Crystal record: Pb3CdTe2Se2 (P21/m)

This crystal was derived from Pb3CdTe4 (C2/m; itself made from PbTe by substitution) by making a 2 + 2 superlattice of Te and Se (100) planes ({111} on the underlying cubic axes).

The geometry is from r2SCAN (VASP, 450 eV cutoff) under symmetry constraints. Single-point runs followed with the hybrid HSE06@PBE (GPAW). Values from PBEsol (VASP) follow a separate relaxation.

Computing times, on virtual CPUs of a shared server
Method | k-points | One run
r2SCAN (VASP) | 6×3×2 | not given
r2SCAN (GPAW) | 6×3×2 | 8.9 min on 8 CPUs
PBEsol (VASP) | 6×3×2 | not given
GLLB-SC (GPAW) | 6×3×2 | 2.1 min on 8 CPUs
HSE06@PBE (GPAW) | 3×2×1 | 2.3 min on 4 CPUs
One run is the wall time to compute the 16-atom cell from scratch, at fixed geometry with those k-points, plus any analysis of its bands, orbitals and charges, which differs between methods.

The HSE06@PBE k-mesh misses a band edge, which was reached by a step of 0.45 eV along the r2SCAN bands. Spin-orbit coupling is left out of the properties listed below, though the crystal holds Pb and Te.

The crystal is monoclinic (P21/m). Its primitive cell in extended XYZ format, in Å:
16
Lattice="4.4131 0 0 0 7.6977 -0.0384 0 -2.559 14.369" pbc="T T T"
Cd 0 0 0.276
Cd 2.207 6.419 6.87
Se 2.207 6.585 1.722
Se 0 2.38 1.85
Se 2.207 4.039 5.296
Se 0 -0.166 5.424
Te 0 5.237 8.721
Te 2.207 1.182 8.806
Te 0 2.678 12.709
Te 2.207 -1.378 12.794
Pb 2.207 1.234 3.562
Pb 0 -0.006 10.87
Pb 0 5.185 3.584
Pb 2.207 3.865 10.645
Pb 2.207 3.823 0.166
Pb 0 2.595 6.98

At 0 K, the machine-learned potential MACE-MPA-0 finds no imaginary vibration in a supercell of 32 atoms.

Property | Method and value
Band gap (eV) | r2SCAN gives 0.78, HSE06@PBE gives 0.87, PBEsol gives 0.36
Formation energy (eV/atom) | r2SCAN gives −0.559, PBEsol gives −0.416
Volume per atom (Å³) | r2SCAN gives 30.48, PBEsol gives 29.25
Harmonic-mean electron mass (m_e) | r2SCAN gives 0.170, PBEsol gives 0.153

In r2SCAN the gap is indirect; the valence edge is mainly Te p, Se p and Pb s. GLLB-SC in the program GPAW disagrees on the band gap, giving 1.14 eV.